Relaxed structures: SnO2

The amount of Lu in SnO2 was varied, by putting it in place of one Sn atom in cells of 24 and 12 atoms. In each cell the atoms and the lattice relaxed.

Lu substituting for Sn in SnO2 (Pbcn), 12.5% Lu, spin-polarized, relaxed in r2SCAN:
24
Lattice="-4.753 0 -5.2516 4.8062 0 -5.2998 4.7796 -5.7797 -0.0241" pbc="T T T"
Sn 0.068 -0.975 -9.262
Sn 2.436 -3.849 -9.245
O 3.701 -5.206 -8.426
O 3.538 -2.312 -8.309
O 1.331 -3.538 -7.504
O 1.161 -0.653 -7.546
Lu 4.813 -4.723 -6.619
Sn 2.38 -1.937 -6.597
O -1.265 -3.538 -5.685
O 3.426 -3.444 -5.658
O 3.721 -0.63 -5.746
O -1.095 -0.653 -5.643
O 6.088 -2.312 -4.929
O 1.271 -2.239 -4.865
O 5.925 -5.206 -4.811
O 1.113 -5.147 -4.847
Sn 2.41 -3.799 -3.969
Sn -0.002 -0.975 -3.927
O 3.706 -5.147 -3.09
O 3.549 -2.239 -3.073
O 1.393 -3.444 -2.28
O 1.099 -0.63 -2.191
Sn 4.786 -4.825 -1.343
Sn 2.439 -1.937 -1.34

Lu substituting for Sn in SnO2 (Pbcn), 12.5% Lu, spin-polarized, relaxed in PBEsol:
24
Lattice="-4.7611 0 -5.2535 4.8259 0 -5.3121 4.7935 -5.7774 -0.0293" pbc="T T T"
Sn 2.453 -3.87 -9.26
Sn 0.081 -0.979 -9.27
O 3.724 -5.215 -8.428
O 3.563 -2.325 -8.318
O 1.174 -0.631 -7.555
O 1.336 -3.525 -7.523
Lu 4.834 -4.707 -6.633
Sn 2.393 -1.925 -6.612
O 3.735 -0.62 -5.753
O -1.255 -3.525 -5.684
O 3.443 -3.436 -5.669
O -1.093 -0.631 -5.652
O 1.132 -5.158 -4.863
O 1.272 -2.252 -4.88
O 6.105 -2.325 -4.948
O 5.945 -5.215 -4.838
Sn 2.421 -3.804 -3.977
Sn 0 -0.979 -3.937
O 3.71 -5.158 -3.091
O 3.57 -2.252 -3.073
O 1.399 -3.436 -2.284
O 1.107 -0.62 -2.201
Sn 4.802 -4.817 -1.35
Sn 2.45 -1.925 -1.341

Lu substituting for Sn in SnO2 (Pbcn), 25% Lu, spin-polarized, relaxed in r2SCAN:
12
Lattice="-4.8156 0 0.0318 0.0354 0 -5.3175 0 -5.8388 0" pbc="T T T"
O -3.537 -2.302 -4.91
O -3.673 -5.238 -4.76
Sn -2.381 -3.836 -3.972
Sn 0.027 -1.006 -3.988
O -1.089 -5.238 -3.185
O -1.225 -2.302 -3.035
O -3.401 -3.511 -2.27
O -3.68 -0.674 -2.213
Lu 0.009 -4.769 -1.329
Sn -2.399 -1.973 -1.313
O -1.397 -3.511 -0.357
O -1.118 -0.674 -0.414

Lu substituting for Sn in SnO2 (Pbcn), 25% Lu, spin-polarized, relaxed in PBEsol:
12
Lattice="-4.8591 0 0.0571 0.0637 0 -5.3098 0 -5.7872 0" pbc="T T T"
O -3.556 -2.307 -4.898
O -3.673 -5.215 -4.765
Sn -2.382 -3.842 -3.954
Sn 0.048 -0.998 -3.982
O -1.091 -5.215 -3.142
O -1.208 -2.307 -3.01
O -3.419 -3.47 -2.253
O -3.705 -0.638 -2.192
Lu 0.016 -4.702 -1.327
Sn -2.414 -1.922 -1.299
O -1.122 -0.638 -0.406
O -1.408 -3.47 -0.345
